Relaxed structures: SiC

In SiC, one Si atom in 24 (site 3 of 3) was replaced by Mn, Ni or Au. All runs used one cell of 48 atoms, in which the atoms and the lattice relaxed.

Mn substituting for Si (site 3 of 3) in SiC (P63mc), 1 in 24, spin-polarized, relaxed in r2SCAN:
{"group": "P3m1", "cell": {"a": 6.17, "c": 15.133}, "sites": [["C", "1a", 0, 0, 0.041], ["C", "1a", 0, 0, 0.7038], ["C", "1b", "1/3", "2/3", 0.374], ["C", "1b", "1/3", "2/3", 0.8745], ["C", "1c", "2/3", "1/3", 0.2082], ["C", "1c", "2/3", "1/3", 0.5414], ["C", "3d", 0.0002, 0.5001, 0.7074], ["C", "3d", 0.0009, 0.5004, 0.0424], ["C", "3d", 0.1665, 0.333, 0.2083], ["C", "3d", 0.1669, 0.3339, 0.5409], ["C", "3d", 0.3334, 0.1667, 0.3744], ["C", "3d", 0.3475, 0.1737, 0.8758], ["Mn", "1a", 0, 0, 0.8344], ["Si", "1a", 0, 0, 0.1666], ["Si", "1b", "1/3", "2/3", 0.0001], ["Si", "1b", "1/3", "2/3", 0.4991], ["Si", "1c", "2/3", "1/3", 0.3331], ["Si", "1c", "2/3", "1/3", 0.6662], ["Si", "3d", 0.0004, 0.5002, 0.1671], ["Si", "3d", 0.0017, 0.5009, 0.832], ["Si", "3d", 0.1665, 0.333, 0.3331], ["Si", "3d", 0.1671, 0.3342, 0.666], ["Si", "3d", 0.3334, 0.1667, 0.4996], ["Si", "3d", 0.3357, 0.1678, 0.0004]]}

Mn substituting for Si (site 3 of 3) in SiC (P63mc), 1 in 24, spin-polarized, relaxed in PBEsol:
{"group": "P3m1", "cell": {"a": 6.167, "c": 15.118}, "sites": [["C", "1a", 0, 0, 0.0412], ["C", "1a", 0, 0, 0.7058], ["C", "1b", "1/3", "2/3", 0.3743], ["C", "1b", "1/3", "2/3", 0.8744], ["C", "1c", "2/3", "1/3", 0.2081], ["C", "1c", "2/3", "1/3", 0.5414], ["C", "3d", 0.0001, 0.5001, 0.7074], ["C", "3d", 0.0008, 0.5004, 0.042], ["C", "3d", 0.1665, 0.3331, 0.2082], ["C", "3d", 0.1667, 0.3335, 0.5412], ["C", "3d", 0.3334, 0.1667, 0.3744], ["C", "3d", 0.3434, 0.1717, 0.8751], ["Mn", "1a", 0, 0, 0.8345], ["Si", "1a", 0, 0, 0.1667], ["Si", "1b", "1/3", "2/3", 0.4996], ["Si", "1b", "1/3", "2/3", 0.9999], ["Si", "1c", "2/3", "1/3", 0.3331], ["Si", "1c", "2/3", "1/3", 0.6662], ["Si", "3d", 0.0004, 0.5002, 0.1669], ["Si", "3d", 0.0022, 0.5011, 0.8318], ["Si", "3d", 0.1666, 0.3331, 0.3332], ["Si", "3d", 0.167, 0.3341, 0.6665], ["Si", "3d", 0.3333, 0.1667, 0.4997], ["Si", "3d", 0.335, 0.1675, 0.0001]]}

Mn substituting for Si (site 3 of 3) in SiC (P63mc), 1 in 24, spin-polarized, relaxed in r2SCAN+rVV10:
{"group": "P3m1", "cell": {"a": 6.164, "c": 15.118}, "sites": [["C", "1a", 0, 0, 0.041], ["C", "1a", 0, 0, 0.704], ["C", "1b", "1/3", "2/3", 0.374], ["C", "1b", "1/3", "2/3", 0.8745], ["C", "1c", "2/3", "1/3", 0.2082], ["C", "1c", "2/3", "1/3", 0.5414], ["C", "3d", 0.0002, 0.5001, 0.7074], ["C", "3d", 0.0009, 0.5004, 0.0424], ["C", "3d", 0.1665, 0.333, 0.2083], ["C", "3d", 0.1669, 0.3339, 0.541], ["C", "3d", 0.3334, 0.1667, 0.3744], ["C", "3d", 0.3473, 0.1736, 0.8758], ["Mn", "1a", 0, 0, 0.8344], ["Si", "1a", 0, 0, 0.1666], ["Si", "1b", "1/3", "2/3", 0.0001], ["Si", "1b", "1/3", "2/3", 0.4992], ["Si", "1c", "2/3", "1/3", 0.3331], ["Si", "1c", "2/3", "1/3", 0.6663], ["Si", "3d", 0.0004, 0.5002, 0.1671], ["Si", "3d", 0.0018, 0.5009, 0.832], ["Si", "3d", 0.1665, 0.333, 0.3331], ["Si", "3d", 0.1671, 0.3342, 0.6661], ["Si", "3d", 0.3334, 0.1667, 0.4996], ["Si", "3d", 0.3356, 0.1678, 0.0003]]}

Ni substituting for Si (site 3 of 3) in SiC (P63mc), 1 in 24, spin-polarized, relaxed in r2SCAN:
{"group": "P3m1", "cell": {"a": 6.157, "c": 15.159}, "sites": [["C", "1a", 0, 0, 0.042], ["C", "1a", 0, 0, 0.7019], ["C", "1b", "1/3", "2/3", 0.3739], ["C", "1b", "1/3", "2/3", 0.8748], ["C", "1c", "2/3", "1/3", 0.2084], ["C", "1c", "2/3", "1/3", 0.5415], ["C", "3d", 0.0004, 0.5002, 0.7074], ["C", "3d", 0.0009, 0.5004, 0.0427], ["C", "3d", 0.1666, 0.3331, 0.2086], ["C", "3d", 0.1672, 0.3344, 0.5406], ["C", "3d", 0.3335, 0.1667, 0.3745], ["C", "3d", 0.3435, 0.1718, 0.8766], ["Ni", "1a", 0, 0, 0.8308], ["Si", "1a", 0, 0, 0.1672], ["Si", "1b", "1/3", "2/3", 0.0004], ["Si", "1b", "1/3", "2/3", 0.4988], ["Si", "1c", "2/3", "1/3", 0.3332], ["Si", "1c", "2/3", "1/3", 0.6663], ["Si", "3d", 0.0004, 0.5002, 0.1673], ["Si", "3d", 0.0035, 0.5018, 0.8315], ["Si", "3d", 0.1666, 0.3332, 0.3332], ["Si", "3d", 0.1666, 0.3332, 0.6656], ["Si", "3d", 0.3333, 0.1667, 0.4996], ["Si", "3d", 0.3344, 0.1672, 0.0009]]}

Ni substituting for Si (site 3 of 3) in SiC (P63mc), 1 in 24, spin-polarized, relaxed in PBEsol (doubtful):
{"group": "P3m1", "cell": {"a": 6.157, "c": 15.143}, "sites": [["C", "1a", 0, 0, 0.0418], ["C", "1a", 0, 0, 0.7037], ["C", "1b", "1/3", "2/3", 0.3742], ["C", "1b", "1/3", "2/3", 0.8747], ["C", "1c", "2/3", "1/3", 0.2084], ["C", "1c", "2/3", "1/3", 0.5415], ["C", "3d", 0.0003, 0.5001, 0.7073], ["C", "3d", 0.0009, 0.5004, 0.0424], ["C", "3d", 0.1666, 0.3332, 0.2086], ["C", "3d", 0.1669, 0.3338, 0.5409], ["C", "3d", 0.3334, 0.1667, 0.3745], ["C", "3d", 0.3423, 0.1711, 0.8756], ["Ni", "1a", 0, 0, 0.8322], ["Si", "1a", 0, 0, 0.1671], ["Si", "1b", "1/3", "2/3", 0.0002], ["Si", "1b", "1/3", "2/3", 0.4993], ["Si", "1c", "2/3", "1/3", 0.3332], ["Si", "1c", "2/3", "1/3", 0.6662], ["Si", "3d", 0.0004, 0.5002, 0.1671], ["Si", "3d", 0.0035, 0.5018, 0.8314], ["Si", "3d", 0.1666, 0.3332, 0.3333], ["Si", "3d", 0.1667, 0.3335, 0.6662], ["Si", "3d", 0.3333, 0.1667, 0.4997], ["Si", "3d", 0.3344, 0.1672, 0.0004]]}

Ni substituting for Si (site 3 of 3) in SiC (P63mc), 1 in 24, spin-polarized, relaxed in r2SCAN+rVV10:
{"group": "P3m1", "cell": {"a": 6.151, "c": 15.145}, "sites": [["C", "1a", 0, 0, 0.0421], ["C", "1a", 0, 0, 0.702], ["C", "1b", "1/3", "2/3", 0.3739], ["C", "1b", "1/3", "2/3", 0.8748], ["C", "1c", "2/3", "1/3", 0.2084], ["C", "1c", "2/3", "1/3", 0.5416], ["C", "3d", 0.0004, 0.5002, 0.7074], ["C", "3d", 0.0009, 0.5004, 0.0427], ["C", "3d", 0.1666, 0.3331, 0.2086], ["C", "3d", 0.1672, 0.3344, 0.5406], ["C", "3d", 0.3335, 0.1667, 0.3745], ["C", "3d", 0.3432, 0.1716, 0.8766], ["Ni", "1a", 0, 0, 0.8308], ["Si", "1a", 0, 0, 0.1672], ["Si", "1b", "1/3", "2/3", 0.0004], ["Si", "1b", "1/3", "2/3", 0.4988], ["Si", "1c", "2/3", "1/3", 0.3332], ["Si", "1c", "2/3", "1/3", 0.6663], ["Si", "3d", 0.0003, 0.5002, 0.1673], ["Si", "3d", 0.0036, 0.5018, 0.8315], ["Si", "3d", 0.1666, 0.3332, 0.3332], ["Si", "3d", 0.1666, 0.3332, 0.6656], ["Si", "3d", 0.3333, 0.1667, 0.4996], ["Si", "3d", 0.3343, 0.1672, 0.0009]]}

Au substituting for Si (site 3 of 3) in SiC (P63mc), 1 in 24, spin-polarized, relaxed in r2SCAN:
{"group": "P3m1", "cell": {"a": 6.181, "c": 15.259}, "sites": [["Au", "1a", 0, 0, 0.8266], ["C", "1a", 0, 0, 0.0419], ["C", "1a", 0, 0, 0.6886], ["C", "1b", "1/3", "2/3", 0.3724], ["C", "1b", "1/3", "2/3", 0.8759], ["C", "1c", "2/3", "1/3", 0.2093], ["C", "1c", "2/3", "1/3", 0.5414], ["C", "3d", 0.0005, 0.5003, 0.7073], ["C", "3d", 0.002, 0.501, 0.0453], ["C", "3d", 0.1662, 0.3323, 0.2093], ["C", "3d", 0.1685, 0.337, 0.5385], ["C", "3d", 0.3337, 0.1668, 0.3744], ["C", "3d", 0.3686, 0.1843, 0.8809], ["Si", "1a", 0, 0, 0.1675], ["Si", "1b", "1/3", "2/3", 0.0022], ["Si", "1b", "1/3", "2/3", 0.4961], ["Si", "1c", "2/3", "1/3", 0.3333], ["Si", "1c", "2/3", "1/3", 0.6659], ["Si", "3d", 0.001, 0.5005, 0.1688], ["Si", "3d", 0.0034, 0.5017, 0.832], ["Si", "3d", 0.1663, 0.3326, 0.3331], ["Si", "3d", 0.1685, 0.337, 0.6627], ["Si", "3d", 0.3336, 0.1668, 0.4988], ["Si", "3d", 0.3383, 0.1692, 0.0035]]}

Au substituting for Si (site 3 of 3) in SiC (P63mc), 1 in 24, spin-polarized, relaxed in PBEsol:
{"group": "P3m1", "cell": {"a": 6.176, "c": 15.261}, "sites": [["Au", "1a", 0, 0, 0.8256], ["C", "1a", 0, 0, 0.0421], ["C", "1a", 0, 0, 0.689], ["C", "1b", "1/3", "2/3", 0.3723], ["C", "1b", "1/3", "2/3", 0.876], ["C", "1c", "2/3", "1/3", 0.2093], ["C", "1c", "2/3", "1/3", 0.5414], ["C", "3d", 0.0006, 0.5003, 0.7072], ["C", "3d", 0.0022, 0.5011, 0.0453], ["C", "3d", 0.1661, 0.3322, 0.2094], ["C", "3d", 0.1685, 0.3371, 0.5385], ["C", "3d", 0.3337, 0.1669, 0.3745], ["C", "3d", 0.3658, 0.1829, 0.8808], ["Si", "1a", 0, 0, 0.1676], ["Si", "1b", "1/3", "2/3", 0.0022], ["Si", "1b", "1/3", "2/3", 0.4959], ["Si", "1c", "2/3", "1/3", 0.3333], ["Si", "1c", "2/3", "1/3", 0.6659], ["Si", "3d", 0.0011, 0.5005, 0.1689], ["Si", "3d", 0.0039, 0.502, 0.8317], ["Si", "3d", 0.1662, 0.3325, 0.3332], ["Si", "3d", 0.1686, 0.3371, 0.6627], ["Si", "3d", 0.3336, 0.1668, 0.4989], ["Si", "3d", 0.3382, 0.1691, 0.0036]]}

Au substituting for Si (site 3 of 3) in SiC (P63mc), 1 in 24, spin-polarized, relaxed in r2SCAN+rVV10:
{"group": "P3m1", "cell": {"a": 6.174, "c": 15.244}, "sites": [["Au", "1a", 0, 0, 0.8265], ["C", "1a", 0, 0, 0.0419], ["C", "1a", 0, 0, 0.6886], ["C", "1b", "1/3", "2/3", 0.3724], ["C", "1b", "1/3", "2/3", 0.8759], ["C", "1c", "2/3", "1/3", 0.2092], ["C", "1c", "2/3", "1/3", 0.5414], ["C", "3d", 0.0006, 0.5003, 0.7073], ["C", "3d", 0.002, 0.501, 0.0453], ["C", "3d", 0.1661, 0.3323, 0.2093], ["C", "3d", 0.1685, 0.337, 0.5386], ["C", "3d", 0.3337, 0.1668, 0.3744], ["C", "3d", 0.3684, 0.1842, 0.8808], ["Si", "1a", 0, 0, 0.1675], ["Si", "1b", "1/3", "2/3", 0.0022], ["Si", "1b", "1/3", "2/3", 0.496], ["Si", "1c", "2/3", "1/3", 0.3333], ["Si", "1c", "2/3", "1/3", 0.666], ["Si", "3d", 0.001, 0.5005, 0.1687], ["Si", "3d", 0.0035, 0.5017, 0.832], ["Si", "3d", 0.1663, 0.3326, 0.3331], ["Si", "3d", 0.1685, 0.3371, 0.6627], ["Si", "3d", 0.3336, 0.1668, 0.4989], ["Si", "3d", 0.3383, 0.1691, 0.0035]]}
